Relaxed structures: La2Rh4AgSn3

In La2Rh4AgSn3, one Sn atom in 9 (8-fold site) was replaced by As, Sb or Pb. All runs used one cell of 30 atoms, in which the atoms and the lattice relaxed.

La2Rh4AgSn3 (C222), relaxed in r2SCAN:
{"group": "C222", "cell": {"a": 6.178, "b": 6.18, "c": 11.235}, "sites": [["Ag", "2c", 0, 0.5, 0.5], ["La", "4k", 0.25, 0.25, 0.2566], ["Rh", "2a", 0, 0, 0], ["Rh", "2b", 0, 0.5, 0], ["Rh", "4k", 0.25, 0.25, 0.6431], ["Sn", "2d", 0, 0, 0.5], ["Sn", "4k", 0.25, 0.25, 0.8742]]}

La2Rh4AgSn3 (C222), relaxed in PBEsol:
{"group": "C222", "cell": {"a": 6.071, "b": 6.072, "c": 11.327}, "sites": [["Ag", "2c", 0, 0.5, 0.5], ["La", "4k", 0.25, 0.25, 0.2587], ["Rh", "2a", 0, 0, 0], ["Rh", "2b", 0, 0.5, 0], ["Rh", "4k", 0.25, 0.25, 0.645], ["Sn", "2d", 0, 0, 0.5], ["Sn", "4k", 0.25, 0.25, 0.873]]}

La2Rh4AgSn3 (C222), relaxed in HSE06:
{"group": "C222", "cell": {"a": 6.153, "b": 6.156, "c": 11.233}, "sites": [["Ag", "2c", 0, 0.5, 0.5], ["La", "4k", 0.25, 0.25, 0.2558], ["Rh", "2a", 0, 0, 0], ["Rh", "2b", 0, 0.5, 0], ["Rh", "4k", 0.25, 0.25, 0.6449], ["Sn", "2d", 0, 0, 0.5], ["Sn", "4k", 0.25, 0.25, 0.8753]]}

As substituting for Sn (8-fold site) in La2Rh4AgSn3 (C222), 1 in 9, relaxed in r2SCAN:
{"group": "C222", "cell": {"a": 6.27, "b": 18.867, "c": 10.77}, "sites": [["Ag", "2c", 0, 0.5, 0.5], ["Ag", "4h", 0, 0.175, 0.5], ["As", "2d", 0, 0, 0.5], ["La", "4k", 0.25, 0.25, 0.7526], ["La", "8l", 0.2405, 0.084, 0.2632], ["Rh", "2a", 0, 0, 0], ["Rh", "2b", 0, 0.5, 0], ["Rh", "4g", 0, 0.1611, 0], ["Rh", "4g", 0, 0.3379, 0], ["Rh", "4k", 0.25, 0.25, 0.3523], ["Rh", "8l", 0.2277, 0.0804, 0.6247], ["Sn", "4h", 0, 0.3334, 0.5], ["Sn", "4k", 0.25, 0.25, 0.1159], ["Sn", "8l", 0.2461, 0.4197, 0.8654]]}

As substituting for Sn (8-fold site) in La2Rh4AgSn3 (C222), 1 in 9, relaxed in PBEsol:
{"group": "C222", "cell": {"a": 6.145, "b": 18.606, "c": 10.85}, "sites": [["Ag", "2c", 0, 0.5, 0.5], ["Ag", "4h", 0, 0.1784, 0.5], ["As", "2d", 0, 0, 0.5], ["La", "4k", 0.25, 0.25, 0.7568], ["La", "8l", 0.2405, 0.0866, 0.2665], ["Rh", "2a", 0, 0, 0], ["Rh", "2b", 0, 0.5, 0], ["Rh", "4g", 0, 0.1574, 0], ["Rh", "4g", 0, 0.3416, 0], ["Rh", "4k", 0.25, 0.25, 0.3433], ["Rh", "8l", 0.2262, 0.0816, 0.6229], ["Sn", "4h", 0, 0.3313, 0.5], ["Sn", "4k", 0.25, 0.25, 0.1092], ["Sn", "8l", 0.2457, 0.4219, 0.8606]]}

As substituting for Sn (8-fold site) in La2Rh4AgSn3 (C222), 1 in 9, relaxed in HSE06:
{"group": "C222", "cell": {"a": 6.256, "b": 18.845, "c": 10.715}, "sites": [["Ag", "2c", 0, 0.5, 0.5], ["Ag", "4h", 0, 0.1752, 0.5], ["As", "2d", 0, 0, 0.5], ["La", "4k", 0.25, 0.25, 0.7527], ["La", "8l", 0.2404, 0.0837, 0.2624], ["Rh", "2a", 0, 0, 0], ["Rh", "2b", 0, 0.5, 0], ["Rh", "4g", 0, 0.1612, 0], ["Rh", "4g", 0, 0.3377, 0], ["Rh", "4k", 0.25, 0.25, 0.3511], ["Rh", "8l", 0.2268, 0.0803, 0.6251], ["Sn", "4h", 0, 0.3337, 0.5], ["Sn", "4k", 0.25, 0.25, 0.115], ["Sn", "8l", 0.2457, 0.4198, 0.8662]]}

Sb substituting for Sn (8-fold site) in La2Rh4AgSn3 (C222), 1 in 9, relaxed in r2SCAN:
{"group": "C222", "cell": {"a": 6.228, "b": 18.718, "c": 11.045}, "sites": [["Ag", "2c", 0, 0.5, 0.5], ["Ag", "4h", 0, 0.1724, 0.5], ["La", "4k", 0.25, 0.25, 0.7516], ["La", "8l", 0.248, 0.0855, 0.2602], ["Rh", "2a", 0, 0, 0], ["Rh", "2b", 0, 0.5, 0], ["Rh", "4g", 0, 0.1624, 0], ["Rh", "4g", 0, 0.3372, 0], ["Rh", "4k", 0.25, 0.25, 0.35], ["Rh", "8l", 0.2478, 0.0851, 0.6344], ["Sb", "2d", 0, 0, 0.5], ["Sn", "4h", 0, 0.33, 0.5], ["Sn", "4k", 0.25, 0.25, 0.1169], ["Sn", "8l", 0.2486, 0.4192, 0.8689]]}

Sb substituting for Sn (8-fold site) in La2Rh4AgSn3 (C222), 1 in 9, relaxed in PBEsol:
{"group": "C222", "cell": {"a": 6.112, "b": 18.436, "c": 11.125}, "sites": [["Ag", "2c", 0, 0.5, 0.5], ["Ag", "4h", 0, 0.1738, 0.5], ["La", "4k", 0.25, 0.25, 0.7539], ["La", "8l", 0.2474, 0.087, 0.2632], ["Rh", "2a", 0, 0, 0], ["Rh", "2b", 0, 0.5, 0], ["Rh", "4g", 0, 0.1604, 0], ["Rh", "4g", 0, 0.3393, 0], ["Rh", "4k", 0.25, 0.25, 0.3447], ["Rh", "8l", 0.2471, 0.0856, 0.6345], ["Sb", "2d", 0, 0, 0.5], ["Sn", "4h", 0, 0.3287, 0.5], ["Sn", "4k", 0.25, 0.25, 0.1141], ["Sn", "8l", 0.2483, 0.4205, 0.8658]]}

Sb substituting for Sn (8-fold site) in La2Rh4AgSn3 (C222), 1 in 9, relaxed in HSE06:
{"group": "C222", "cell": {"a": 6.196, "b": 18.658, "c": 11.041}, "sites": [["Ag", "2c", 0, 0.5, 0.5], ["Ag", "4h", 0, 0.1733, 0.5], ["La", "4k", 0.25, 0.25, 0.7536], ["La", "8l", 0.2474, 0.0857, 0.2605], ["Rh", "2a", 0, 0, 0], ["Rh", "2b", 0, 0.5, 0], ["Rh", "4g", 0, 0.1616, 0], ["Rh", "4g", 0, 0.3381, 0], ["Rh", "4k", 0.25, 0.25, 0.3459], ["Rh", "8l", 0.2483, 0.0857, 0.6346], ["Sb", "2d", 0, 0, 0.5], ["Sn", "4h", 0, 0.3293, 0.5], ["Sn", "4k", 0.25, 0.25, 0.1136], ["Sn", "8l", 0.2482, 0.42, 0.8686]]}

Pb substituting for Sn (8-fold site) in La2Rh4AgSn3 (C222), 1 in 9, relaxed in r2SCAN:
{"group": "C222", "cell": {"a": 6.163, "b": 18.497, "c": 11.34}, "sites": [["Ag", "2c", 0, 0.5, 0.5], ["Ag", "4h", 0, 0.1662, 0.5], ["La", "4k", 0.25, 0.25, 0.7424], ["La", "8l", 0.2467, 0.4167, 0.2557], ["Pb", "2d", 0, 0, 0.5], ["Rh", "2a", 0, 0, 0], ["Rh", "2b", 0, 0.5, 0], ["Rh", "4g", 0, 0.1676, 0], ["Rh", "4g", 0, 0.3327, 0], ["Rh", "4k", 0.25, 0.25, 0.3565], ["Rh", "8l", 0.2393, 0.4136, 0.6475], ["Sn", "4h", 0, 0.3325, 0.5], ["Sn", "4k", 0.25, 0.25, 0.1267], ["Sn", "8l", 0.2489, 0.0838, 0.8759]]}

Pb substituting for Sn (8-fold site) in La2Rh4AgSn3 (C222), 1 in 9, relaxed in PBEsol:
{"group": "C222", "cell": {"a": 6.046, "b": 18.15, "c": 11.469}, "sites": [["Ag", "2c", 0, 0.5, 0.5], ["Ag", "4h", 0, 0.1662, 0.5], ["La", "4k", 0.25, 0.25, 0.7388], ["La", "8l", 0.2476, 0.417, 0.2586], ["Pb", "2d", 0, 0, 0.5], ["Rh", "2a", 0, 0, 0], ["Rh", "2b", 0, 0.5, 0], ["Rh", "4g", 0, 0.1679, 0], ["Rh", "4g", 0, 0.3324, 0], ["Rh", "4k", 0.25, 0.25, 0.3546], ["Rh", "8l", 0.2397, 0.4136, 0.65], ["Sn", "4h", 0, 0.3329, 0.5], ["Sn", "4k", 0.25, 0.25, 0.1286], ["Sn", "8l", 0.2491, 0.0839, 0.8748]]}

Pb substituting for Sn (8-fold site) in La2Rh4AgSn3 (C222), 1 in 9, relaxed in HSE06:
{"group": "C222", "cell": {"a": 6.139, "b": 18.427, "c": 11.339}, "sites": [["Ag", "2c", 0, 0.5, 0.5], ["Ag", "4h", 0, 0.1661, 0.5], ["La", "4k", 0.25, 0.25, 0.7432], ["La", "8l", 0.2469, 0.4168, 0.2549], ["Pb", "2d", 0, 0, 0.5], ["Rh", "2a", 0, 0, 0], ["Rh", "2b", 0, 0.5, 0], ["Rh", "4g", 0, 0.1677, 0], ["Rh", "4g", 0, 0.3327, 0], ["Rh", "4k", 0.25, 0.25, 0.3547], ["Rh", "8l", 0.2388, 0.4135, 0.6495], ["Sn", "4h", 0, 0.3325, 0.5], ["Sn", "4k", 0.25, 0.25, 0.1257], ["Sn", "8l", 0.249, 0.0838, 0.8771]]}
